Relaxed structures: Hf2Sn2S3Se5

In Hf2Sn2S3Se5, a fraction x of the Se atoms was replaced by Te. Every composition used one cell of 12 atoms with 5 of these sites, and the atoms and the lattice relaxed.

Hf2Sn2S3Se5 (Pm), relaxed in PBE+D3(BJ) (VASP):
{"group": "Pm", "cell": {"a": 6.57, "b": 3.692, "c": 11.982, "beta": 90.98}, "sites": [["Hf", "1b", 0.5013, 0.5, 0.9812], ["Hf", "1b", 0.5095, 0.5, 0.4925], ["S", "1a", 0.3308, 0, 0.8737], ["S", "1b", 0.8303, 0.5, 0.3798], ["S", "1b", 0.8338, 0.5, 0.8759], ["Se", "1a", 0.3322, 0, 0.3645], ["Se", "1a", 0.6502, 0, 0.1275], ["Se", "1a", 0.658, 0, 0.6339], ["Se", "1b", 0.1827, 0.5, 0.1278], ["Se", "1b", 0.1851, 0.5, 0.6329], ["Sn", "1a", 0.9885, 0, 0.0051], ["Sn", "1a", 0.9975, 0, 0.5051]]}

Hf2Sn2S3TeSe4 (Pm), relaxed in PBE+D3(BJ) (VASP):
{"group": "Pm", "cell": {"a": 6.657, "b": 3.695, "c": 12.247, "beta": 90.15}, "sites": [["Hf", "1b", 0.5043, 0.5, 0.0134], ["Hf", "1b", 0.5152, 0.5, 0.5198], ["S", "1a", 0.3383, 0, 0.1185], ["S", "1b", 0.8327, 0.5, 0.6271], ["S", "1b", 0.835, 0.5, 0.1169], ["Se", "1a", 0.3279, 0, 0.6361], ["Se", "1a", 0.6488, 0, 0.8716], ["Se", "1a", 0.6489, 0, 0.378], ["Se", "1b", 0.1815, 0.5, 0.8723], ["Sn", "1a", 0.9892, 0, 0.9908], ["Sn", "1a", 0.9892, 0, 0.502], ["Te", "1b", 0.1891, 0.5, 0.3536]]}

Hf2Sn2S3Te3Se2 (Pm), relaxed in PBE+D3(BJ) (VASP):
{"group": "Pm", "cell": {"a": 6.744, "b": 3.729, "c": 12.724, "beta": 92.51}, "sites": [["Hf", "1b", 0.4991, 0.5, 0.9686], ["Hf", "1b", 0.5008, 0.5, 0.4925], ["S", "1a", 0.3319, 0, 0.8719], ["S", "1b", 0.8099, 0.5, 0.3944], ["S", "1b", 0.8292, 0.5, 0.8826], ["Se", "1b", 0.1976, 0.5, 0.627], ["Se", "1b", 0.214, 0.5, 0.1114], ["Sn", "1a", 0.992, 0, 0.5123], ["Sn", "1a", 0.9993, 0, 0.0025], ["Te", "1a", 0.3045, 0, 0.3534], ["Te", "1a", 0.6565, 0, 0.6491], ["Te", "1a", 0.6649, 0, 0.1342]]}

Hf2Sn2S3Te4Se (Pm), relaxed in PBE+D3(BJ) (VASP):
{"group": "Pm", "cell": {"a": 6.829, "b": 3.764, "c": 12.842, "beta": 91.22}, "sites": [["Hf", "1b", 0.5014, 0.5, 0.0322], ["Hf", "1b", 0.5103, 0.5, 0.5252], ["S", "1a", 0.3339, 0, 0.121], ["S", "1b", 0.8306, 0.5, 0.1192], ["S", "1b", 0.834, 0.5, 0.6139], ["Se", "1a", 0.3306, 0, 0.6287], ["Sn", "1a", 0.988, 0, 0.0002], ["Sn", "1a", 0.9935, 0, 0.4949], ["Te", "1a", 0.6365, 0, 0.8706], ["Te", "1a", 0.6401, 0, 0.365], ["Te", "1b", 0.1975, 0.5, 0.8675], ["Te", "1b", 0.2035, 0.5, 0.3615]]}

Hf2Sn2S3Te5 (Pm), relaxed in PBE+D3(BJ) (VASP):
{"group": "Pm", "cell": {"a": 6.884, "b": 3.797, "c": 13.01, "beta": 90.94}, "sites": [["Hf", "1b", 0.5008, 0.5, 0.035], ["Hf", "1b", 0.5199, 0.5, 0.5126], ["S", "1a", 0.336, 0, 0.1223], ["S", "1b", 0.8275, 0.5, 0.1212], ["S", "1b", 0.8303, 0.5, 0.6063], ["Sn", "1a", 0.9856, 0, 0.005], ["Sn", "1a", 0.9945, 0, 0.4896], ["Te", "1a", 0.3273, 0, 0.6383], ["Te", "1a", 0.6388, 0, 0.8765], ["Te", "1a", 0.6447, 0, 0.3586], ["Te", "1b", 0.1939, 0.5, 0.8758], ["Te", "1b", 0.2008, 0.5, 0.3588]]}
